Crystal record: Pb4CdSnTe6 (P-3m1)

The starting structure is that of PbTe (Fm-3m), with 1/6 of the Pb replaced by Cd and 1/6 of the Pb replaced by Sn in one ordered arrangement.

PBE: plane-wave DFT (our DFT code), gave the structure
PBE0: hybrid DFT (VASP), at the PBE geometry
MACE-MPA-0: machine-learned potential, relaxed for itself

Computing times, on virtual CPUs of a shared Intel Xeon (Granite Rapids) server
Method | k-points | One run
PBE (our DFT code) | 6×6×1 | 78 s on 1 CPU
r2SCAN+SOC (our DFT code) | 6×6×1 | 5.3 min on 2 CPUs
PBE0 (VASP) | 3×3×1 | not given
MACE-MPA-0 | n/a | under 1 s on 1 CPU
One run is the wall time to compute the 12-atom cell from scratch, at fixed geometry with those k-points, plus any analysis of its bands, orbitals and charges, which differs between methods.

The PBE0 k-mesh misses a band edge, which was reached by a step of 0.33 eV along the PBE bands. Spin-orbit coupling is left out of the properties listed below, though the crystal holds Pb and Te.

data_Pb4CdSnTe6
_symmetry_space_group_name_H-M 'P-3m1'
_symmetry_Int_Tables_number 164
_cell_length_a 4.574
_cell_length_b 4.574
_cell_length_c 22.391
_cell_angle_alpha 90
_cell_angle_beta 90
_cell_angle_gamma 120
loop_
_atom_site_label
_atom_site_fract_x
_atom_site_fract_y
_atom_site_fract_z
Cd1 0 0 0
Sn1 0 0 0.5
Te1 0.3333 0.6667 0.419
Te2 0 0 0.2466
Te3 0.6667 0.3333 0.0734
Pb1 0.6667 0.3333 0.3319
Pb2 0.3333 0.6667 0.1604

Cd has 6 Te at 3.11 Å; Sn has 6 Te at 3.20 Å.

Property | Method and value
Band gap (eV) | PBE gives 0.55, PBE0 gives 1.53
Formation energy (eV/atom) | PBE gives −0.367, MACE-MPA-0 gives −0.390
Volume per atom (Å³) | PBE gives 33.80, MACE-MPA-0 gives 33.77
Bulk modulus (GPa) | PBE gives 40, MACE-MPA-0 gives 39
Harmonic-mean hole mass (m_e) | PBE gives 0.18
Shear modulus (GPa) | PBE gives 16, MACE-MPA-0 gives 16

In PBE the gap is indirect; the valence edge is mainly Te p; the conduction edge is mainly Pb p and Cd s.

At 0 K, PBE finds no imaginary vibration at the zone centre.